Ba2AgAu4As3 (P-4m2)

This crystal was derived from Ba2AgAu4Sb3 (P-4m2) by replacing Sb by As.

The geometry is from r2SCAN (our DFT code, 500 eV cutoff) under symmetry constraints. Values from PBEsol (our DFT code), the machine-learned potential PET-OMAD-S and PBEsol+D3(BJ) (GPAW) follow a separate relaxation.

Computing times, on virtual CPUs of a shared AMD EPYC server
Method | k-points | One run
r2SCAN (our DFT code) | 7×7×3 | 80 s on 1 CPU
PBEsol (our DFT code) | 7×7×3 | 34 s on 1 CPU
PBEsol+D3(BJ) (GPAW) | 7×7×3 | not given
mBEEF (VASP) | 7×7×3 | not given
rSCAN (GPAW) | 7×7×3 | not given
HSE06 (our DFT code) | 7×7×3 | 67 s on 8 CPUs
PET-OMAD-S | n/a | under 1 s on 1 CPU
One run is the wall time to compute the 10-atom cell from scratch, at fixed geometry with those k-points, plus any analysis of its bands, orbitals and charges, which differs between methods.

The density of states is a broadened average over interpolated bands, and can be 20% or more from the value at the Fermi level itself.

Tetragonal, P-4m2 (No. 115), with a = 4.668 Å, c = 10.718 Å
Ag 1a (0, 0, 0)
As 1b (1/2, 1/2, 0), 2g (1/2, 0, 0.3698)
Ba 2g (0, 1/2, 0.2539)
Au 1c (1/2, 1/2, 1/2), 1d (0, 0, 1/2), 2g (1/2, 0, 0.1309)

Method | Formation energy (eV/atom) | Volume per atom (Å³) | Density of states at E_F (states/eV per atom) | Highest phonon at Γ (cm⁻¹)
r2SCAN | −0.591 | 23.35 | 0.30 | 184
PBEsol | −0.534 | 22.54 | 0.30 | 195
PET-OMAD-S | −0.494 | 22.66 | n/a | 192
PBEsol+D3(BJ) | −0.525 | 21.83 | 0.28 | n/a

It has no band gap in r2SCAN. It has none in HSE06 either.

At 0 K, r2SCAN finds it unstable, with imaginary vibration at the zone centre (down to 25i cm⁻¹).